Relaxed structures: SiC

Biaxial strain was applied to SiC in the (110) plane. Positive strain is tensile. The atoms and the rest of the lattice relaxed, so that the only stress is the imposed one.

SiC (F-43m), +1.5% biaxial strain in the (110) plane, relaxed in PBEsol (Quantum ESPRESSO):
{"group": "Imm2", "cell": {"a": 3.067, "b": 3.126, "c": 4.421}, "sites": [["C", "2a", 0, 0, 0.0009], ["Si", "2b", 0, 0.5, 0.2491]]}

SiC (F-43m), +1.5% biaxial strain in the (110) plane, relaxed in RPBE (VASP):
{"group": "Imm2", "cell": {"a": 3.099, "b": 3.157, "c": 4.464}, "sites": [["C", "2a", 0, 0, 0.9993], ["Si", "2b", 0, 0.5, 0.7507]]}

SiC (F-43m), +1.5% biaxial strain in the (110) plane, relaxed in LDA (CP2K):
{"group": "Imm2", "cell": {"a": 3.042, "b": 3.1, "c": 4.384}, "sites": [["C", "2a", 0, 0, 0.9992], ["Si", "2b", 0, 0.5, 0.7508]]}

SiC (F-43m), +3% biaxial strain in the (110) plane, relaxed in RPBE (VASP):
{"group": "Imm2", "cell": {"a": 3.089, "b": 3.203, "c": 4.53}, "sites": [["C", "2a", 0, 0, 0.9988], ["Si", "2b", 0, 0.5, 0.7512]]}

SiC (F-43m), +3% biaxial strain in the (110) plane, relaxed in LDA (CP2K):
{"group": "Imm2", "cell": {"a": 3.033, "b": 3.146, "c": 4.449}, "sites": [["C", "2a", 0, 0, 0.0013], ["Si", "2b", 0, 0.5, 0.2487]]}

SiC (F-43m), +4.5% biaxial strain in the (110) plane, relaxed in PBEsol (Quantum ESPRESSO):
{"group": "Imm2", "cell": {"a": 3.048, "b": 3.219, "c": 4.552}, "sites": [["C", "2a", 0, 0, 0.9982], ["Si", "2b", 0, 0.5, 0.7518]]}

SiC (F-43m), +4.5% biaxial strain in the (110) plane, relaxed in RPBE (VASP):
{"group": "Imm2", "cell": {"a": 3.081, "b": 3.25, "c": 4.596}, "sites": [["C", "2a", 0, 0, 0.9987], ["Si", "2b", 0, 0.5, 0.7513]]}

SiC (F-43m), +4.5% biaxial strain in the (110) plane, relaxed in LDA (CP2K):
{"group": "Imm2", "cell": {"a": 3.025, "b": 3.192, "c": 4.514}, "sites": [["C", "2a", 0, 0, 0.9984], ["Si", "2b", 0, 0.5, 0.7516]]}

SiC (F-43m), +4.5% biaxial strain in the (110) plane, other dimensions held, relaxed in PBEsol (Quantum ESPRESSO):
{"group": "Imm2", "cell": {"a": 3.08, "b": 3.219, "c": 4.552}, "sites": [["C", "2a", 0, 0, 0.9987], ["Si", "2b", 0, 0.5, 0.7513]]}

SiC (F-43m), +4.5% biaxial strain in the (110) plane, other dimensions held, relaxed in RPBE (VASP):
{"group": "Imm2", "cell": {"a": 3.11, "b": 3.25, "c": 4.596}, "sites": [["C", "2a", 0, 0, 0.999], ["Si", "2b", 0, 0.5, 0.751]]}

SiC (F-43m), +4.5% biaxial strain in the (110) plane, other dimensions held, relaxed in LDA (CP2K):
{"group": "Imm2", "cell": {"a": 3.054, "b": 3.192, "c": 4.514}, "sites": [["C", "2a", 0, 0, 0.9988], ["Si", "2b", 0, 0.5, 0.7512]]}
